Relaxed structures: GaAl2Sb3

The amount of Te in GaAl2Sb3 was varied, by putting it in place of one Sb atom (site 1 of 3) in cells of 48 and 12 atoms. In each cell the atoms and the lattice relaxed.

GaAl2Sb3 (Cc), relaxed in r2SCAN+D3(BJ)-ATM (our DFT code):
{"group": "Cc", "cell": {"a": 7.517, "b": 13.02, "c": 7.517, "beta": 109.46}, "sites": [["Al", "4a", 0.0006, 0.4166, 0], ["Al", "4a", 0.4999, 0.2504, 0.9999], ["Ga", "4a", 0.0001, 0.0828, 0.9998], ["Sb", "4a", 0.1246, 0.0827, 0.3737], ["Sb", "4a", 0.1246, 0.2491, 0.8752], ["Sb", "4a", 0.1264, 0.4165, 0.3755]]}

Te substituting for Sb (site 1 of 3) in GaAl2Sb3 (Cc), 4.17% Te, relaxed in r2SCAN (our DFT code):
48
Lattice="-6.3017 6.5611 7.1396 -6.297 -6.5532 7.1365 8.82 6.5558 7.1455" pbc="T T T"
Ga -1.256 -1.076 3.57
Al -1.259 3.273 3.574
Sb -2.516 1.091 4.47
Sb 1.27 3.302 4.466
Ga -6.299 -5.467 7.139
Al -2.527 -3.263 7.13
Al -6.305 -1.099 7.145
Ga -2.526 1.09 7.136
Al 1.249 3.275 7.142
Al -2.538 5.459 7.13
Al 5.048 5.474 7.146
Sb -3.782 -1.08 8.035
Sb -0.015 1.096 8.038
Sb -3.78 3.269 8.027
Sb 3.768 3.3 8.045
Sb -0.007 5.48 8.004
Sb 7.565 5.473 8.049
Ga -3.784 -1.071 10.699
Al -7.573 1.098 10.716
Al 0.005 1.09 10.714
Al -3.787 3.276 10.699
Al 3.785 3.274 10.725
Ga 0.056 5.372 10.659
Al -3.843 7.662 10.687
Al 3.786 7.655 10.707
Sb -8.826 -1.095 11.593
Sb -1.275 -1.09 11.606
Sb -5.045 1.095 11.6
Sb 2.524 1.09 11.615
Sb -8.81 3.3 11.595
Sb -1.272 3.273 11.609
Sb -5.037 5.462 11.609
Sb 2.536 5.473 11.615
Te -1.263 7.647 11.614
Sb 2.52 9.835 11.608
Ga -5.028 1.096 14.266
Al -1.248 3.283 14.285
Al -5.057 5.475 14.287
Al 2.517 9.854 14.285
Ga -1.27 7.658 14.416
Sb -10.075 1.103 15.158
Sb -2.522 1.101 15.168
Sb -6.303 3.265 15.16
Sb 1.27 3.268 15.18
Sb -2.535 5.455 15.182
Sb 1.273 7.657 15.178
Al -6.279 3.333 17.825
Ga -2.525 5.477 17.858

Te substituting for Sb (site 1 of 3) in GaAl2Sb3 (Cc), 4.17% Te, relaxed in PBEsol (our DFT code):
48
Lattice="-6.2756 6.538 7.113 -6.2835 -6.5522 7.1191 8.7896 6.5471 7.111" pbc="T T T"
Ga -1.255 -1.079 3.56
Al -1.252 3.26 3.561
Sb -2.505 1.082 4.456
Sb 1.27 3.299 4.451
Ga -6.282 -5.469 7.122
Al -2.527 -3.264 7.109
Al -6.287 -1.11 7.125
Ga -2.519 1.079 7.112
Al -6.28 3.281 7.117
Al 1.24 3.266 7.12
Al -2.529 5.44 7.103
Al 5.031 5.462 7.118
Sb -3.769 -1.082 8.01
Sb -0.019 1.09 8.009
Sb -3.762 3.252 7.996
Sb 3.756 3.29 8.006
Sb -0.004 5.473 7.974
Sb 7.543 5.47 8.014
Ga 0.049 5.355 10.62
Al -3.826 7.634 10.649
Ga -3.78 -1.081 10.664
Al -7.556 1.081 10.678
Al 0.001 1.079 10.677
Al -3.779 3.256 10.661
Al 3.763 3.263 10.679
Al 3.773 7.637 10.661
Sb -8.802 -1.109 11.555
Sb -1.281 -1.094 11.567
Sb -5.033 1.079 11.559
Sb 2.515 1.08 11.574
Sb -8.781 3.283 11.555
Sb -1.27 3.26 11.568
Sb -5.02 5.438 11.569
Sb 2.522 5.461 11.566
Te -1.251 7.619 11.569
Sb 2.517 9.815 11.558
Ga -5.015 1.079 14.215
Al -1.248 3.264 14.238
Al -5.043 5.447 14.24
Ga -1.265 7.629 14.349
Sb -10.043 1.083 15.109
Sb -2.52 1.087 15.113
Sb -6.283 3.239 15.104
Sb 1.265 3.25 15.123
Sb -2.525 5.435 15.125
Sb 1.268 7.635 15.113
Al -6.266 3.306 17.763
Ga -2.522 5.449 17.789

Te substituting for Sb (site 1 of 3) in GaAl2Sb3 (Cc), 4.17% Te, relaxed in r2SCAN+D3(BJ)-ATM (our DFT code):
48
Lattice="-6.2754 6.5347 7.1067 -6.2708 -6.5268 7.1035 8.7843 6.5294 7.1135" pbc="T T T"
Ga -1.25 -1.071 3.555
Al -1.252 3.26 3.558
Sb -2.505 1.086 4.449
Sb 1.266 3.289 4.447
Ga -6.272 -5.445 7.106
Al -2.516 -3.249 7.098
Al -6.279 -1.094 7.113
Ga -2.515 1.085 7.103
Al -6.277 3.285 7.107
Al 1.243 3.262 7.111
Al -2.527 5.437 7.098
Al 5.028 5.452 7.115
Sb -3.766 -1.075 7.998
Sb -0.015 1.092 8.001
Sb -3.763 3.255 7.989
Sb 3.753 3.286 8.007
Sb -0.007 5.459 7.968
Sb 7.535 5.452 8.013
Ga 0.056 5.353 10.611
Al -3.825 7.632 10.639
Ga -3.767 -1.066 10.65
Al -7.543 1.093 10.665
Al 0.006 1.086 10.666
Al -3.771 3.263 10.65
Al 3.77 3.261 10.676
Al 3.772 7.625 10.658
Sb -8.79 -1.091 11.539
Sb -5.025 1.091 11.546
Sb -8.773 3.288 11.541
Sb -1.269 -1.086 11.553
Sb 2.515 1.086 11.562
Sb -1.265 3.261 11.556
Sb -5.015 5.44 11.557
Sb 2.526 5.452 11.562
Te -1.257 7.615 11.562
Sb 2.511 9.796 11.555
Ga -5.007 1.091 14.2
Al -1.241 3.27 14.221
Al -5.036 5.452 14.223
Ga -1.264 7.627 14.347
Sb -10.033 1.099 15.089
Sb -2.511 1.097 15.098
Sb -6.277 3.25 15.09
Sb 1.267 3.253 15.111
Sb -2.524 5.433 15.112
Sb 1.268 7.626 15.107
Al -6.253 3.319 17.744
Ga -2.514 5.455 17.775

Te substituting for Sb (site 1 of 3) in GaAl2Sb3 (Cc), 4.17% Te, relaxed in HSE06 (VASP):
48
Lattice="-6.2896 6.5541 7.1452 -6.2866 -6.5461 7.1405 8.8102 6.5506 7.1556" pbc="T T T"
Ga -1.255 -1.077 3.574
Al -1.255 3.271 3.579
Sb -2.51 1.092 4.475
Sb 1.269 3.295 4.472
Al -2.521 -3.26 7.132
Ga -2.521 1.091 7.142
Al 1.25 3.271 7.145
Al -2.528 5.453 7.13
Al 5.045 5.469 7.152
Sb -3.774 -1.081 8.041
Sb -0.01 1.095 8.047
Sb -3.772 3.271 8.036
Sb -0.002 5.474 8.012
Sb 3.765 3.302 8.059
Sb 7.559 5.468 8.06
Ga -3.776 -1.071 10.708
Al -7.558 1.096 10.724
Al 0.008 1.09 10.724
Al -3.779 3.274 10.709
Al 3.78 3.275 10.739
Ga 0.054 5.371 10.671
Al 3.786 7.647 10.72
Al -3.831 7.653 10.694
Sb -8.81 -1.094 11.6
Sb -1.269 -1.087 11.617
Sb -5.032 1.097 11.61
Sb 2.524 1.092 11.627
Sb -8.796 3.293 11.605
Sb -1.268 3.267 11.622
Sb -5.025 5.457 11.619
Sb 2.533 5.471 11.628
Te -1.257 7.642 11.629
Sb 2.519 9.82 11.623
Ga -5.015 1.099 14.275
Ga 2.521 1.093 14.296
Al -1.242 3.279 14.296
Al -5.042 5.47 14.294
Al 2.516 5.455 14.302
Al 2.518 9.843 14.298
Ga -1.264 7.655 14.425
Sb -10.054 1.101 15.168
Sb -2.511 1.1 15.186
Sb -6.289 3.266 15.175
Sb 1.273 3.27 15.199
Sb -2.524 5.45 15.198
Sb 1.277 7.65 15.197
Al -6.266 3.33 17.842
Ga -2.518 5.469 17.875

Te substituting for Sb (site 1 of 3) in GaAl2Sb3 (Cc), 16.7% Te, relaxed in r2SCAN (our DFT code):
12
Lattice="2.5184 0.0238 -7.1815 -7.5374 0.0067 0.0045 -3.7743 6.6381 -0.0217" pbc="T T T"
Al -1.275 3.347 -7.175
Al -5.024 5.56 -7.185
Ga -5.015 1.144 -7.101
Sb -2.477 1.131 -6.276
Sb -6.285 3.362 -6.304
Sb -2.503 5.565 -6.313
Al -2.578 1.116 -3.617
Al -6.277 3.388 -3.637
Ga -2.492 5.453 -3.633
Te 0.001 1.154 -2.744
Sb -3.793 3.288 -2.671
Sb -7.513 5.555 -2.682

Te substituting for Sb (site 1 of 3) in GaAl2Sb3 (Cc), 16.7% Te, relaxed in PBEsol (our DFT code):
12
Lattice="2.4673 0.01 -7.1424 -7.4901 0.0069 -0.0326 -3.7509 6.623 -0.0276" pbc="T T T"
Al -1.298 3.329 -7.153
Al -5.03 5.532 -7.172
Ga -5.01 1.127 -7.098
Sb -2.489 1.117 -6.266
Sb -6.274 3.332 -6.306
Sb -2.523 5.54 -6.297
Al -2.575 1.109 -3.613
Al -6.26 3.372 -3.644
Ga -2.497 5.446 -3.631
Te -0.013 1.131 -2.709
Sb -3.778 3.289 -2.68
Sb -7.493 5.536 -2.697

Te substituting for Sb (site 1 of 3) in GaAl2Sb3 (Cc), 16.7% Te, relaxed in r2SCAN+D3(BJ)-ATM (our DFT code):
12
Lattice="2.5069 0.0249 -7.1464 -7.5045 0.0043 0.004 -3.7557 6.6103 -0.0223" pbc="T T T"
Al -5 5.536 -7.151
Ga -4.992 1.138 -7.069
Al -1.268 3.335 -7.14
Sb -6.255 3.346 -6.276
Sb -2.49 5.545 -6.283
Sb -2.465 1.127 -6.247
Al -2.568 1.11 -3.599
Al -6.25 3.37 -3.62
Ga -2.482 5.432 -3.615
Te 0.002 1.146 -2.729
Sb -3.776 3.277 -2.658
Sb -7.481 5.53 -2.671

Te substituting for Sb (site 1 of 3) in GaAl2Sb3 (Cc), 16.7% Te, relaxed in HSE06 (VASP):
12
Lattice="2.5196 0.0188 -7.1949 -7.5335 0.0109 0.0072 -3.7761 6.6246 -0.0172" pbc="T T T"
Al -1.274 3.336 -7.188
Al -5.023 5.546 -7.195
Ga -5.01 1.143 -7.114
Sb -2.473 1.125 -6.282
Sb -6.285 3.356 -6.308
Sb -2.506 5.546 -6.319
Al -2.572 1.116 -3.625
Al -6.274 3.383 -3.642
Ga -2.491 5.44 -3.639
Te 0.003 1.149 -2.747
Sb -3.794 3.281 -2.67
Sb -7.511 5.546 -2.678
